Relaxed structures: MgIn2Ga2

Films of MgIn2Ga2 with (100) faces were cut to different thicknesses. Each has the bulk's composition, and bare surfaces. Indices refer to the conventional cell of the ordered crystal (P4/mbm). The in-plane lattice was held at the bulk's, and all atoms relaxed.

MgIn2Ga2 (P4/mbm), relaxed in PBEsol:
{"group": "P4/mbm", "cell": {"a": 7.256, "c": 4.133}, "sites": [["Ga", "4g", 0.126, 0.374, 0], ["In", "4h", 0.1795, 0.6795, 0.5], ["Mg", "2a", 0, 0, 0]]}

The (100) surface of MgIn2Ga2 (P4/mbm), 3.6 Å film, relaxed in r2SCAN:
5
Lattice="7.3007 0 0 0 4.125 0 0 0 15.58" pbc="T T F"
Ga 0.985 0 6.929
In 5.93 2.062 6.878
Mg 3.65 0 7.79
Ga 6.316 0 8.651
In 1.37 2.062 8.702

The (100) surface of MgIn2Ga2 (P4/mbm), 3.6 Å film, relaxed in PBEsol:
5
Lattice="7.2558 0 0 0 4.1333 0 0 0 15.58" pbc="T T F"
Ga 0.982 0 6.845
In 5.887 2.067 6.832
Mg 3.628 0 7.79
Ga 6.274 0 8.735
In 1.369 2.067 8.748

The (100) surface of MgIn2Ga2 (P4/mbm), 7.2 Å film, relaxed in r2SCAN:
10
Lattice="7.3007 0 0 0 4.125 0 0 0 19.1865" pbc="T T F"
In 6.077 2.062 6.634
Ga 1.056 0 7.172
Mg 3.77 0 7.504
Ga 6.361 0 8.949
In 0.989 2.062 9.396
In 4.639 2.062 9.791
Ga 2.71 0 10.237
Mg 0.12 0 11.682
Ga 4.706 0 12.015
In 2.426 2.062 12.553

The (100) surface of MgIn2Ga2 (P4/mbm), 7.2 Å film, relaxed in PBEsol:
10
Lattice="7.2558 0 0 0 4.1333 0 0 0 19.1865" pbc="T T F"
In 6.075 2.067 6.697
Ga 1.05 0 7.195
Mg 3.775 0 7.45
Ga 6.291 0 9.015
In 0.948 2.067 9.399
In 4.576 2.067 9.788
Ga 2.663 0 10.172
Mg 0.147 0 11.736
Ga 4.678 0 11.992
In 2.447 2.067 12.489

The (100) surface of MgIn2Ga2 (P4/mbm), 10.8 Å film, relaxed in r2SCAN:
15
Lattice="7.3007 0 0 0 4.125 0 0 0 22.7929" pbc="T T F"
In 6.21 2.062 6.61
Ga 1.077 0 6.777
Mg 3.795 0 7.622
Ga 6.506 0 8.744
In 1.321 2.062 9.002
In 4.99 2.062 10.041
Ga 2.832 0 10.357
Mg 0 0 11.396
Ga 4.468 0 12.436
In 2.31 2.062 12.752
In 5.98 2.062 13.791
Ga 0.795 0 14.049
Mg 3.506 0 15.171
Ga 6.224 0 16.016
In 1.091 2.062 16.183

The (100) surface of MgIn2Ga2 (P4/mbm), 10.8 Å film, relaxed in PBEsol:
15
Lattice="7.2558 0 0 0 4.1333 0 0 0 22.7929" pbc="T T F"
In 6.13 2.067 6.664
Ga 1.032 0 6.752
Mg 3.745 0 7.625
Ga 6.442 0 8.766
In 1.312 2.067 8.985
In 4.939 2.067 10.075
Ga 2.794 0 10.352
Mg 0 0 11.396
Ga 4.462 0 12.441
In 2.317 2.067 12.718
In 5.944 2.067 13.808
Ga 0.814 0 14.027
Mg 3.511 0 15.167
Ga 6.224 0 16.04
In 1.126 2.067 16.129
